Relaxed structures: VSn

Films of VSn with (001) faces were cut to different thicknesses. Each has the bulk's composition, and bare surfaces. The in-plane lattice was held at the bulk's, and all atoms relaxed.

The (001) surface of VSn (I4/mmm), 7.4 Å film, relaxed in r2SCAN (VASP):
4
Lattice="3.1953 0 0 0 3.1953 0 0 0 17.5737" pbc="T T F"
Sn 1.598 1.598 6.468
V 0 0 8.205
V 1.598 1.598 9.368
Sn 0 0 11.105

The (001) surface of VSn (I4/mmm), 7.4 Å film, relaxed in PBEsol (VASP):
4
Lattice="3.1676 0 0 0 3.1676 0 0 0 17.5737" pbc="T T F"
Sn 1.584 1.584 6.474
V 0 0 8.218
V 1.584 1.584 9.355
Sn 0 0 11.1

The (001) surface of VSn (I4/mmm), 22.3 Å film, relaxed in r2SCAN (VASP):
12
Lattice="3.1953 0 0 0 3.1953 0 0 0 32.4181" pbc="T T F"
Sn 1.598 1.598 6.443
V 0 0 8.167
V 1.598 1.598 9.332
Sn 0 0 11.046
Sn 0 0 13.914
V 1.598 1.598 15.633
V 0 0 16.786
Sn 1.598 1.598 18.504
Sn 1.598 1.598 21.372
V 0 0 23.086
V 1.598 1.598 24.251
Sn 0 0 25.975

The (001) surface of VSn (I4/mmm), 22.3 Å film, relaxed in PBEsol (VASP):
12
Lattice="3.1676 0 0 0 3.1676 0 0 0 32.4181" pbc="T T F"
Sn 1.584 1.584 6.484
V 0 0 8.22
V 1.584 1.584 9.356
Sn 0 0 11.076
Sn 0 0 13.923
V 1.584 1.584 15.645
V 0 0 16.773
Sn 1.584 1.584 18.495
Sn 1.584 1.584 21.342
V 0 0 23.062
V 1.584 1.584 24.198
Sn 0 0 25.935
